LuTi2AlGa3 (Fmm2)

This crystal was derived from LuTi2Ga4 (I4/mmm) by replacing 25% of the Ga by Al in an ordered pattern.

r2SCAN: meta-GGA DFT (our DFT code), gave the structure
HSE06: hybrid DFT (our DFT code), relaxed for itself
PBEsol: plane-wave DFT (our DFT code), relaxed for itself
PET-OMAD-S: machine-learned potential, relaxed for itself

Computing times, on virtual CPUs of a shared AMD EPYC server
Method | k-points | One run
r2SCAN (our DFT code) | 9×9×9 | 2.1 min on 1 CPU
PBEsol (our DFT code) | 9×9×9 | 87 s on 1 CPU
OFR2 (VASP) | 9×9×9 | not given
r2SCAN+SOC (our DFT code) | 9×9×9 | 2.3 min on 2 CPUs
HSE06 (our DFT code) | 7×7×7 | 70 s on 6 CPUs
PET-OMAD-S | n/a | under 1 s on 1 CPU
One run is the wall time to compute the 7-atom cell from scratch, at fixed geometry with those k-points, plus any analysis of its bands, orbitals and charges, which differs between methods.

HSE06 tends to make a metal's bands too wide and its moments too large, so a GGA is often nearer to measurement. The density of states is a broadened average over interpolated bands, and can be 20% or more from the value at the Fermi level itself.

Orthorhombic, Fmm2 (No. 42), with a = 5.417 Å, b = 9.480 Å, c = 9.417 Å
Ti 8b (1/4, 1/4, 0.249)
Al 4a (0, 0, 0.306)
Ga 4a (0, 0, 0.697), 8c (0, 0.197, 0.499)
Lu 4a (0, 0, 0.000)

Property | Method and value
Formation energy (eV/atom) | r2SCAN gives −0.557, HSE06 gives −0.549, PBEsol gives −0.535, PET-OMAD-S gives −0.520
Volume per atom (Å³) | r2SCAN gives 17.27, HSE06 gives 17.43, PBEsol gives 16.94, PET-OMAD-S gives 16.91
Bulk modulus (GPa) | PBEsol gives 107, PET-OMAD-S gives 93
Density of states within 0.4 eV of E_F (states/eV per atom) | r2SCAN gives 0.74, HSE06 gives 0.54, PBEsol gives 0.81
Shear modulus (GPa) | PBEsol gives 69, PET-OMAD-S gives 52
Debye temperature from elasticity (K) | PBEsol gives 400, PET-OMAD-S gives 349

It has no band gap in r2SCAN, and the states at the Fermi level are mainly Ti d. It has none in HSE06 either.

At 0 K, r2SCAN finds no imaginary vibration at the zone centre.